Relaxed structures: MgPd2As

Films of MgPd2As with (001) faces were cut to different thicknesses. Each has the bulk's composition, and bare surfaces. Indices refer to the conventional cell of the ordered crystal (Pnma). The in-plane lattice was held at the bulk's, and all atoms relaxed.

The (001) surface of MgPd2As (Pnma), 5.6 Å film, relaxed in r2SCAN:
16
Lattice="6.6636 0 0 0 7.1178 0 0 0 17.5424" pbc="T T F"
As 4.063 5.338 6.597
Mg 0.098 1.779 6.879
Pd 2.023 3.979 7.106
Pd 2.023 6.698 7.106
Pd 4.681 0.342 7.785
Pd 4.681 3.217 7.785
As 2.564 1.779 7.946
Mg 6.522 5.338 8.122
Mg 3.19 5.338 9.421
As 5.896 1.779 9.596
Pd 1.349 0.342 9.758
Pd 1.349 3.217 9.758
Pd 5.355 3.979 10.437
Pd 5.355 6.698 10.437
Mg 3.43 1.779 10.663
As 0.731 5.338 10.945

The (001) surface of MgPd2As (Pnma), 5.6 Å film, relaxed in PBEsol:
16
Lattice="6.6302 0 0 0 7.0607 0 0 0 17.5424" pbc="T T F"
As 4.036 5.296 6.588
Mg 0.105 1.765 6.836
Pd 2.013 3.944 7.113
Pd 2.013 6.647 7.113
Pd 4.648 0.339 7.789
Pd 4.648 3.191 7.789
As 2.563 1.765 7.974
Mg 6.494 5.296 8.141
Mg 3.179 5.296 9.401
As 5.878 1.765 9.569
Pd 1.333 0.339 9.754
Pd 1.333 3.191 9.754
Pd 5.329 3.944 10.429
Pd 5.329 6.647 10.429
Mg 3.42 1.765 10.707
As 0.721 5.296 10.954

The (001) surface of MgPd2As (Pnma), 8.4 Å film, relaxed in r2SCAN:
24
Lattice="6.6636 0 0 0 7.1178 0 0 0 20.3348" pbc="T T F"
As 4.027 5.338 6.52
Mg 0.113 1.779 6.926
Pd 2.027 3.959 7.106
Pd 2.027 6.718 7.106
Pd 4.682 0.302 7.813
Pd 4.682 3.257 7.813
As 2.59 1.779 7.998
Mg 6.518 5.338 7.998
Mg 3.266 5.338 9.278
As 5.763 1.779 9.554
Pd 1.313 0.406 9.756
Pd 1.313 3.153 9.756
Pd 5.351 3.965 10.579
Pd 5.351 6.712 10.579
As 0.901 5.338 10.781
Mg 3.397 1.779 11.057
Mg 0.146 1.779 12.337
As 4.073 5.338 12.337
Pd 1.982 3.861 12.522
Pd 1.982 6.816 12.522
Pd 4.637 0.4 13.228
Pd 4.637 3.159 13.228
Mg 6.551 5.338 13.409
As 2.636 1.779 13.815

The (001) surface of MgPd2As (Pnma), 8.4 Å film, relaxed in PBEsol:
24
Lattice="6.6302 0 0 0 7.0607 0 0 0 20.3348" pbc="T T F"
As 3.977 5.296 6.525
Mg 0.102 1.765 6.878
Pd 1.994 3.926 7.128
Pd 1.994 6.665 7.128
Pd 4.633 0.297 7.818
Pd 4.633 3.233 7.818
As 2.576 1.765 8.023
Mg 6.47 5.296 8.062
Mg 3.233 5.296 9.292
As 5.751 1.765 9.517
Pd 1.303 0.398 9.772
Pd 1.303 3.132 9.772
Pd 5.327 3.928 10.563
Pd 5.327 6.663 10.563
As 0.88 5.296 10.817
Mg 3.398 1.765 11.042
Mg 0.16 1.765 12.273
As 4.055 5.296 12.312
Pd 1.997 3.827 12.517
Pd 1.997 6.764 12.517
Pd 4.636 0.396 13.207
Pd 4.636 3.134 13.207
Mg 6.528 5.296 13.457
As 2.653 1.765 13.81

The (001) surface of MgPd2As (Pnma), 11.2 Å film, relaxed in r2SCAN:
32
Lattice="6.6636 0 0 0 7.1178 0 0 0 23.1272" pbc="T T F"
As 4.024 5.338 6.519
Mg 0.119 1.779 6.869
Pd 2.024 3.958 7.104
Pd 2.024 6.719 7.104
Pd 4.689 0.296 7.796
Pd 4.689 3.263 7.796
As 2.576 1.779 8.006
Mg 6.526 5.338 7.981
Mg 3.248 5.338 9.284
As 5.794 1.779 9.5
Pd 1.322 0.389 9.771
Pd 1.322 3.17 9.771
Pd 5.342 3.927 10.613
Pd 5.342 6.749 10.613
As 0.849 5.338 10.82
Mg 3.421 1.779 10.997
Mg 0.089 1.779 12.13
As 4.18 5.338 12.307
Pd 2.01 3.927 12.514
Pd 2.01 6.749 12.514
Pd 4.654 0.389 13.356
Pd 4.654 3.17 13.356
As 2.462 1.779 13.627
Mg 6.579 5.338 13.843
As 5.908 1.779 15.121
Mg 3.194 5.338 15.146
Pd 1.357 0.296 15.331
Pd 1.357 3.263 15.331
Pd 5.356 3.958 16.023
Pd 5.356 6.719 16.023
Mg 3.451 1.779 16.258
As 0.692 5.338 16.608

The (001) surface of MgPd2As (Pnma), 11.2 Å film, relaxed in PBEsol:
32
Lattice="6.6302 0 0 0 7.0607 0 0 0 23.1272" pbc="T T F"
As 3.983 5.296 6.529
Mg 0.119 1.765 6.83
Pd 2 3.925 7.134
Pd 2 6.666 7.134
Pd 4.649 0.292 7.807
Pd 4.649 3.238 7.807
As 2.573 1.765 8.042
Mg 6.486 5.296 8.06
Mg 3.228 5.296 9.303
As 5.792 1.765 9.47
Pd 1.322 0.383 9.792
Pd 1.322 3.148 9.792
Pd 5.329 3.889 10.603
Pd 5.329 6.702 10.603
As 0.836 5.296 10.859
Mg 3.426 1.765 11.01
Mg 0.111 1.765 12.117
As 4.151 5.296 12.268
Pd 2.014 3.889 12.525
Pd 2.014 6.702 12.525
Pd 4.637 0.383 13.335
Pd 4.637 3.148 13.335
As 2.477 1.765 13.657
Mg 6.544 5.296 13.824
As 5.889 1.765 15.086
Mg 3.171 5.296 15.067
Pd 1.334 0.292 15.32
Pd 1.334 3.238 15.32
Pd 5.315 3.925 15.993
Pd 5.315 6.666 15.993
Mg 3.434 1.765 16.297
As 0.668 5.296 16.598

The (001) surface of MgPd2As (Pnma), 14.0 Å film, relaxed in r2SCAN:
40
Lattice="6.6636 0 0 0 7.1178 0 0 0 25.9196" pbc="T T F"
As 4 5.338 6.5
Mg 0.092 1.779 6.862
Pd 2.004 3.956 7.091
Pd 2.004 6.721 7.091
Pd 4.667 0.288 7.795
Pd 4.667 3.271 7.795
As 2.551 1.779 8.001
Mg 6.51 5.338 7.971
Mg 3.228 5.338 9.259
As 5.778 1.779 9.489
Pd 1.311 0.39 9.773
Pd 1.311 3.169 9.773
Pd 5.332 3.925 10.599
Pd 5.332 6.752 10.599
As 0.856 5.338 10.828
Mg 3.405 1.779 10.99
Mg 0.099 1.779 12.131
As 4.15 5.338 12.257
Pd 2.003 3.91 12.525
Pd 2.003 6.767 12.525
Pd 4.661 0.351 13.394
Pd 4.661 3.208 13.394
As 2.514 1.779 13.663
Mg 6.565 5.338 13.789
Mg 3.259 5.338 14.929
As 5.808 1.779 15.092
Pd 1.332 0.366 15.321
Pd 1.332 3.193 15.321
Pd 5.353 3.949 16.147
Pd 5.353 6.728 16.147
As 0.886 5.338 16.431
Mg 3.435 1.779 16.66
Mg 0.154 1.779 17.949
As 4.112 5.338 17.919
Pd 1.996 3.847 18.124
Pd 1.996 6.829 18.124
Pd 4.659 0.397 18.829
Pd 4.659 3.162 18.829
Mg 6.571 5.338 19.057
As 2.664 1.779 19.419

The (001) surface of MgPd2As (Pnma), 14.0 Å film, relaxed in PBEsol:
40
Lattice="6.6302 0 0 0 7.0607 0 0 0 25.9196" pbc="T T F"
As 3.952 5.296 6.52
Mg 0.088 1.765 6.83
Pd 1.974 3.923 7.13
Pd 1.974 6.668 7.13
Pd 4.622 0.287 7.812
Pd 4.622 3.244 7.812
As 2.545 1.765 8.043
Mg 6.465 5.296 8.063
Mg 3.203 5.296 9.286
As 5.769 1.765 9.467
Pd 1.305 0.384 9.801
Pd 1.305 3.147 9.801
Pd 5.312 3.888 10.596
Pd 5.312 6.703 10.596
As 0.833 5.296 10.873
Mg 3.406 1.765 11.014
Mg 0.108 1.765 12.124
As 4.108 5.296 12.224
Pd 1.995 3.873 12.544
Pd 1.995 6.718 12.544
Pd 4.636 0.343 13.375
Pd 4.636 3.187 13.375
As 2.522 1.765 13.695
Mg 6.522 5.296 13.795
Mg 3.224 5.296 14.906
As 5.797 1.765 15.047
Pd 1.318 0.358 15.324
Pd 1.318 3.173 15.324
Pd 5.325 3.914 16.118
Pd 5.325 6.677 16.118
As 0.861 5.296 16.453
Mg 3.428 1.765 16.634
Mg 0.165 1.765 17.857
As 4.086 5.296 17.876
Pd 2.008 3.817 18.107
Pd 2.008 6.774 18.107
Pd 4.656 0.393 18.789
Pd 4.656 3.138 18.789
Mg 6.542 5.296 19.089
As 2.678 1.765 19.4
